Relaxed structures: Sn2HfO4

In Sn2HfO4, every Sn atom was replaced by Ge or Pb. Each began in the structure of Sn2HfO4, and the atoms and the lattice relaxed within its symmetry.

Sn2HfO4 (P42/mbc), relaxed in r2SCAN+rVV10:
{"group": "P4_2/mbc", "cell": {"a": 8.704, "c": 6.249}, "sites": [["Hf", "4d", 0, 0.5, 0.25], ["O", "8g", 0.1697, 0.3303, 0.25], ["O", "8h", 0.1004, 0.623, 0], ["Sn", "8h", 0.1519, 0.1655, 0]]}

Ge2HfO4 (P42/mbc), relaxed in PBEsol:
{"group": "P4_2/mbc", "cell": {"a": 8.401, "c": 6.154}, "sites": [["Ge", "8h", 0.1609, 0.174, 0], ["Hf", "4d", 0, 0.5, 0.25], ["O", "8g", 0.1763, 0.3237, 0.25], ["O", "8h", 0.1082, 0.6244, 0]]}

Ge2HfO4 (P42/mbc), relaxed in r2SCAN+rVV10:
{"group": "P4_2/mbc", "cell": {"a": 8.378, "c": 6.121}, "sites": [["Ge", "8h", 0.1613, 0.1725, 0], ["Hf", "4d", 0, 0.5, 0.25], ["O", "8g", 0.177, 0.323, 0.25], ["O", "8h", 0.11, 0.6242, 0]]}

Pb2HfO4 (P42/mbc), relaxed in PBEsol:
{"group": "P4_2/mbc", "cell": {"a": 8.848, "c": 6.381}, "sites": [["Hf", "4d", 0, 0.5, 0.25], ["O", "8g", 0.166, 0.334, 0.25], ["O", "8h", 0.0945, 0.622, 0], ["Pb", "8h", 0.1481, 0.1618, 0]]}

Pb2HfO4 (P42/mbc), relaxed in r2SCAN+rVV10:
{"group": "P4_2/mbc", "cell": {"a": 8.819, "c": 6.356}, "sites": [["Hf", "4d", 0, 0.5, 0.25], ["O", "8g", 0.1667, 0.3333, 0.25], ["O", "8h", 0.0949, 0.6229, 0], ["Pb", "8h", 0.1472, 0.1603, 0]]}

Pb2HfO4 (P42/mbc), held on the lattice of Sn2HfO4, relaxed in r2SCAN:
{"group": "P4_2/mbc", "cell": {"a": 8.766, "c": 6.273}, "sites": [["Hf", "4d", 0, 0.5, 0.25], ["O", "8g", 0.1673, 0.3327, 0.25], ["O", "8h", 0.095, 0.6251, 0], ["Pb", "8h", 0.1458, 0.1577, 0]]}

Pb2HfO4 (P42/mbc), held on the lattice of Sn2HfO4, relaxed in PBEsol:
{"group": "P4_2/mbc", "cell": {"a": 8.709, "c": 6.275}, "sites": [["Hf", "4d", 0, 0.5, 0.25], ["O", "8g", 0.1679, 0.3321, 0.25], ["O", "8h", 0.0938, 0.6268, 0], ["Pb", "8h", 0.1449, 0.1565, 0]]}

Pb2HfO4 (P42/mbc), held on the lattice of Sn2HfO4, relaxed in r2SCAN+rVV10:
{"group": "P4_2/mbc", "cell": {"a": 8.705, "c": 6.249}, "sites": [["Hf", "4d", 0, 0.5, 0.25], ["O", "8g", 0.1681, 0.3319, 0.25], ["O", "8h", 0.0945, 0.6271, 0], ["Pb", "8h", 0.1447, 0.1557, 0]]}
